Relaxed structures: SnCl2

The amount of Al in SnCl2 was varied, by putting it in place of one Sn atom in cells of 24 and 12 atoms. In each cell the atoms and the lattice relaxed.

Al substituting for Sn in SnCl2 (Pnma), 12.5% Al, spin-polarized, relaxed in rev-vdW-DF2 (VASP):
24
Lattice="0 -8.3826 0 7.8647 -4.1913 -0.1394 -0.1784 4.1913 9.473" pbc="T T T"
Sn 5.946 -7.348 0.645
Sn 5.946 -3.13 0.645
Cl 1.217 -7.201 0.83
Cl 1.217 -3.277 0.83
Cl 3.939 -5.239 1.245
Cl 3.98 -9.43 1.613
Cl 7.508 -5.239 2.769
Cl 7.241 -9.43 3.155
Sn 1.847 -6.838 3.772
Sn 1.847 -3.64 3.772
Cl 4.84 -6.84 4.286
Cl 4.84 -3.638 4.286
Al 6.48 -5.239 4.715
Cl 2.926 -1.048 5.341
Sn 5.598 -1.048 5.494
Cl 7.574 -6.866 5.834
Cl 7.574 -3.613 5.834
Cl 1.921 -5.239 5.98
Cl 3.98 -3.169 8.02
Cl 3.98 1.073 8.02
Cl 6.742 -1.048 8.492
Cl 6.575 -5.239 8.612
Sn 2.121 -1.048 8.571
Sn 2.127 -5.239 8.964

Al substituting for Sn in SnCl2 (Pnma), 25% Al, spin-polarized, relaxed in rev-vdW-DF2 (VASP):
12
Lattice="-0.0001 -4.3714 0.0294 -7.8491 -0.0019 0.1663 0.2391 0.0828 -9.0143" pbc="T T T"
Sn -1.904 -3.261 -8.241
Cl -6.753 -3.198 -8.129
Cl -4.101 -1.012 -7.338
Cl -0.054 -0.995 -5.902
Sn -5.515 -3.511 -5.165
Cl -2.571 -3.237 -4.944
Al -1.21 -0.417 -4.029
Cl -4.881 -1.184 -3.665
Cl -7.492 -3.38 -2.938
Cl -4.052 -3.309 -1.14
Cl -1.42 -1.13 -0.743
Sn -5.873 -1.039 -0.56
